Computed properties of Sb4Se3S3 (C2/m)

This crystal was built from Sb4Se3Te3 (C2/m; itself made from Sb2Te3 by substitution) by replacing Te by S.

We optimised the atoms and lattice with plane-wave PBE+D3(BJ) in VASP, keeping the symmetry. For comparison we relaxed it with the machine-learned potential PET-MAD-S 1.6+D3(BJ).

Computing times, on virtual CPUs of a shared server
Method | k-points | One run
PBE+D3(BJ) (VASP) | 6×3×6 | 2 min on 1 CPU
r2SCAN+D4 (VASP) | 6×3×6 | 5.6 min on 1 CPU
HSE06 (VASP) | 3×2×3 | 2.7 min on 4 CPUs
PET-MAD-S 1.6+D3(BJ) | n/a | under 1 s on 1 CPU
One run is the wall time to compute the 10-atom cell from scratch, at fixed geometry with those k-points, plus any analysis of its bands, orbitals and charges, which differs between methods.

The formation energy's elemental references include the S8 molecule. A review of the runs doubts the band gap from HSE06 (VASP), as the step to a band edge, which was taken from another method's bands, may not hold here.

The crystal is monoclinic (C2/m). Its primitive cell in extended XYZ format, in Å:
10
Lattice="0 3.9503 0 0.7742 0 -6.7815 -9.3519 -1.9751 0.0181" pbc="T T T"
Se -5.386 1.975 -4.126
Se 0 0 0
Se -3.192 0 -2.638
Sb -1.266 0 -4.701
Sb -6.848 0 -5.43
Sb -1.73 1.975 -1.334
Sb -7.312 1.975 -2.062
S -2.538 1.975 -6.009
S -6.039 0 -0.754
S 0.387 1.975 -3.391

Property | Method and value
Formation energy (eV/atom) | PBE+D3(BJ) gives −0.299, PET-MAD-S 1.6+D3(BJ) gives −0.292
Volume per atom (Å³) | PBE+D3(BJ) gives 25.05, PET-MAD-S 1.6+D3(BJ) gives 25.69
Bulk modulus (GPa) | PET-MAD-S 1.6+D3(BJ) gives 36

It has no band gap in PBE+D3(BJ).

At 0 K, PET-MAD-S 1.6+D3(BJ) finds it unstable, with imaginary vibration at the zone centre (down to 30i cm⁻¹).